Relaxed structures: Zn6SSe2Te3

Biaxial strain was applied to Zn6SSe2Te3 in the (001) plane. Positive strain is tensile. Indices refer to the conventional cell of the ordered crystal (Pm). The atoms and the rest of the lattice relaxed, so that the only stress is the imposed one.

Zn6SSe2Te3 (Pm), -3% biaxial strain in the (001) plane, relaxed in PBEsol (VASP):
{"group": "Pm", "cell": {"a": 6.893, "b": 3.992, "c": 10.242, "beta": 90.28}, "sites": [["S", "1b", 0.826, 0.5, 0.9091], ["Se", "1a", 0.6722, 0, 0.5865], ["Se", "1b", 0.5102, 0.5, 0.255], ["Te", "1a", 0.3373, 0, 0.9201], ["Te", "1a", 0.9899, 0, 0.2342], ["Te", "1b", 0.1616, 0.5, 0.5776], ["Zn", "1a", 0.3488, 0, 0.6686], ["Zn", "1a", 0.6587, 0, 0.3485], ["Zn", "1a", 0.9731, 0, 0.9806], ["Zn", "1b", 0.1781, 0.5, 0.3241], ["Zn", "1b", 0.5256, 0.5, 0.015], ["Zn", "1b", 0.8185, 0.5, 0.6807]]}

Zn6SSe2Te3 (Pm), -1.5% biaxial strain in the (001) plane, relaxed in PBEsol (VASP):
{"group": "Pm", "cell": {"a": 6.999, "b": 4.053, "c": 10.139, "beta": 90.27}, "sites": [["S", "1b", 0.8268, 0.5, 0.9103], ["Se", "1a", 0.6715, 0, 0.5879], ["Se", "1b", 0.5099, 0.5, 0.2557], ["Te", "1a", 0.3367, 0, 0.9218], ["Te", "1a", 0.9903, 0, 0.2367], ["Te", "1b", 0.1623, 0.5, 0.5794], ["Zn", "1a", 0.3487, 0, 0.6672], ["Zn", "1a", 0.6577, 0, 0.3469], ["Zn", "1a", 0.9733, 0, 0.9804], ["Zn", "1b", 0.1787, 0.5, 0.3226], ["Zn", "1b", 0.5255, 0.5, 0.0122], ["Zn", "1b", 0.8187, 0.5, 0.679]]}

Zn6SSe2Te3 (Pm), +1.5% biaxial strain in the (001) plane, relaxed in PBEsol (VASP):
{"group": "Pm", "cell": {"a": 7.212, "b": 4.177, "c": 9.947, "beta": 90.27}, "sites": [["S", "1b", 0.8277, 0.5, 0.9123], ["Se", "1a", 0.6699, 0, 0.5903], ["Se", "1b", 0.5088, 0.5, 0.2571], ["Te", "1a", 0.3367, 0, 0.9253], ["Te", "1a", 0.9909, 0, 0.241], ["Te", "1b", 0.1635, 0.5, 0.5826], ["Zn", "1a", 0.3483, 0, 0.6648], ["Zn", "1a", 0.6561, 0, 0.3436], ["Zn", "1a", 0.974, 0, 0.9796], ["Zn", "1b", 0.1794, 0.5, 0.3198], ["Zn", "1b", 0.5257, 0.5, 0.0077], ["Zn", "1b", 0.8189, 0.5, 0.6758]]}

Zn6SSe2Te3 (Pm), +3% biaxial strain in the (001) plane, relaxed in PBEsol (VASP):
{"group": "Pm", "cell": {"a": 7.319, "b": 4.239, "c": 9.857, "beta": 90.25}, "sites": [["S", "1b", 0.8278, 0.5, 0.9132], ["Se", "1a", 0.6694, 0, 0.5913], ["Se", "1b", 0.5082, 0.5, 0.2578], ["Te", "1a", 0.3369, 0, 0.9267], ["Te", "1a", 0.9911, 0, 0.2429], ["Te", "1b", 0.1642, 0.5, 0.5841], ["Zn", "1a", 0.3484, 0, 0.6635], ["Zn", "1a", 0.6555, 0, 0.3423], ["Zn", "1a", 0.9742, 0, 0.9792], ["Zn", "1b", 0.1795, 0.5, 0.3186], ["Zn", "1b", 0.5256, 0.5, 0.0058], ["Zn", "1b", 0.8191, 0.5, 0.6745]]}

Zn6SSe2Te3 (Pm), +3% biaxial strain in the (001) plane, other dimensions held, relaxed in PBEsol (VASP):
{"group": "Pm", "cell": {"a": 7.319, "b": 4.239, "c": 10.041, "beta": 90.28}, "sites": [["S", "1b", 0.8273, 0.5, 0.9125], ["Se", "1a", 0.6693, 0, 0.59], ["Se", "1b", 0.5081, 0.5, 0.2567], ["Te", "1a", 0.3371, 0, 0.9247], ["Te", "1a", 0.9915, 0, 0.2418], ["Te", "1b", 0.1641, 0.5, 0.5831], ["Zn", "1a", 0.3485, 0, 0.6643], ["Zn", "1a", 0.6561, 0, 0.343], ["Zn", "1a", 0.9747, 0, 0.9807], ["Zn", "1b", 0.1794, 0.5, 0.3204], ["Zn", "1b", 0.525, 0.5, 0.0069], ["Zn", "1b", 0.8189, 0.5, 0.6759]]}
